Crystal record: LaSc2In (P4/mmm)

This crystal was modelled from LaY2In (P4/mmm) by replacing Y by Sc.

The geometry is from PBEsol (420 eV cutoff) under symmetry constraints. Values from the hybrid HSE06, the machine-learned potential MACE-MPA-0 and r2SCAN follow a separate relaxation.

Computing times, on virtual CPUs of a shared Intel Xeon server
Method | k-points | One run
PBEsol | 11×11×4 | 65 s on 1 CPU
r2SCAN | 11×11×4 | 53 s on 1 CPU
HSE06 | 9×9×3 | 2.1 min on 8 CPUs
MACE-MPA-0 | n/a | under 1 s on 1 CPU
One run is the wall time to compute the 4-atom cell from scratch, at fixed geometry with those k-points, plus any analysis of its bands, orbitals and charges, which differs between methods.

The Fermi velocity is from interpolated bands, which at times puts it 10 to 20% too low. HSE06 tends to make a metal's bands too wide and its moments too large, so a GGA is often nearer to measurement. The density of states is a broadened average over interpolated bands, and can be 20% or more from the value at the Fermi level itself.

The crystal is tetragonal (P4/mmm). Its primitive cell in extended XYZ format, in Å:
4
Lattice="3.4327 0 0 0 3.4327 0 0 0 8.492" pbc="T T T"
Sc 1.716 1.716 2.386
Sc 1.716 1.716 6.106
In 0 0 4.246
La 0 0 0

Property | PBEsol | HSE06 | MACE-MPA-0 | r2SCAN
Formation energy (eV/atom) | −0.246 | −0.243 | −0.209 | −0.269
Volume per atom (Å³) | 25.02 | 26.99 | 26.94 | 26.41
Bulk modulus (GPa) | n/a | n/a | 43 | 45
Density of states at E_F (states/eV per atom) | 0.94 | 0.86 | n/a | 0.91
Shear modulus (GPa) | n/a | n/a | 22 | 30
Debye temperature from elasticity (K) | n/a | n/a | 228 | 261
Highest phonon at Γ (cm⁻¹) | 193 | n/a | 161 | 187
Mean Fermi velocity (10⁵ m/s) | 2.9 | 3.2 | n/a | 3.2

It has no band gap in PBEsol, and the states at the Fermi level are mainly Sc d and La d. It has none in HSE06 either.

At 0 K, PBEsol finds no imaginary vibration at the zone centre.